Relaxed structures: Nb6MoMn

The Mn and Mo atoms of Nb6MoMn were arranged in different patterns on the sites that they share. All patterns used one cell of 16 atoms with 4 of these sites, and the atoms and the lattice relaxed.

Nb6MoMn (Fmmm), relaxed in r2SCAN (VASP):
{"group": "Fmmm", "cell": {"a": 6.396, "b": 6.402, "c": 13.069}, "sites": [["Mn", "4b", 0, 0, 0.5], ["Mo", "4a", 0, 0, 0], ["Nb", "8i", 0, 0, 0.2498], ["Nb", "16j", 0.25, 0.25, 0.1184]]}

Nb6MoMn (Fmmm), relaxed in PBEsol (VASP):
{"group": "Fmmm", "cell": {"a": 6.352, "b": 6.354, "c": 12.902}, "sites": [["Mn", "4b", 0, 0, 0.5], ["Mo", "4a", 0, 0, 0], ["Nb", "8i", 0, 0, 0.2503], ["Nb", "16j", 0.25, 0.25, 0.1192]]}

Nb6MoMn (Cmmm), relaxed in PBEsol (VASP):
{"group": "Cmmm", "cell": {"a": 6.349, "b": 12.884, "c": 3.183}, "sites": [["Mn", "2b", 0, 0.5, 0], ["Mo", "2a", 0, 0, 0], ["Nb", "4i", 0, 0.2507, 0], ["Nb", "8q", 0.2456, 0.3808, 0.5]]}

Nb6MoMn (Pmmm), relaxed in r2SCAN (VASP):
{"group": "Pmmm", "cell": {"a": 3.207, "b": 6.394, "c": 6.522}, "sites": [["Mn", "1a", 0, 0, 0], ["Mo", "1e", 0, 0.5, 0], ["Nb", "1c", 0, 0, 0.5], ["Nb", "1g", 0, 0.5, 0.5], ["Nb", "4v", 0.5, 0.245, 0.237]]}

Nb6MoMn (Pmmm), relaxed in PBEsol (VASP):
{"group": "Pmmm", "cell": {"a": 3.183, "b": 6.35, "c": 6.441}, "sites": [["Mn", "1a", 0, 0, 0], ["Mo", "1e", 0, 0.5, 0], ["Nb", "1c", 0, 0, 0.5], ["Nb", "1g", 0, 0.5, 0.5], ["Nb", "4v", 0.5, 0.2452, 0.2384]]}
